Trigonal Na2TeO from first principles

This crystal was modelled from Na2SO (P31m; itself made from NaS by substitution) by replacing S by Te.

VASP relaxed the cell in PBE, with PBE PAW potentials (O, Na_pv, Te), a 520 eV cutoff, Gaussian smearing of 0.02 eV. That geometry also served for the hybrid HSE06@PBE (GPAW) and rSCAN (GPAW). A copy was also relaxed with the machine-learned potential SevenNet-0.

Computing times, on virtual CPUs of a shared server
Method | k-points | One run
PBE (VASP) | 4×4×5 | not given
rSCAN (GPAW) | 4×4×5 | 9.2 min on 4 CPUs
HSE06@PBE (GPAW) | 2×2×3 | 83 s on 4 CPUs
SevenNet-0 | n/a | under 1 s on 1 CPU
One run is the wall time to compute the 12-atom cell from scratch, at fixed geometry with those k-points, plus any analysis of its bands, orbitals and charges, which differs between methods.

Spin-orbit coupling is left out of the properties listed below, though the crystal holds Te.

Band gap (eV): PBE gives 0.12, HSE06@PBE gives 1.05, rSCAN gives 0.42
Formation energy (eV/atom): PBE gives −0.924, SevenNet-0 gives −0.901
Volume per atom (Å³): PBE gives 24.11, SevenNet-0 gives 23.31

Local-orbital PBE+D4 in the program CP2K has no result, as it failed a test of convergence.

At 0 K, SevenNet-0 finds it unstable, with imaginary vibration at the zone centre (down to 34i cm⁻¹).

The crystal is trigonal (P31m). Its primitive cell in extended XYZ format, in Å:
12
Lattice="-4.0259 -6.973 0 8.0517 0 0 0 0 5.1524" pbc="T T T"
O 0 0 3.945
O 4.026 -2.324 1.579
O 0 -4.649 1.579
Na -1.038 -1.797 4.68
Na 2.988 -5.176 4.68
Na 2.075 0 4.68
Na -2.288 -3.962 2.065
Na 1.738 -3.011 2.065
Na 4.575 0 2.065
Te 0 0 1.94
Te 4.026 -2.324 4.681
Te 0 -4.649 4.681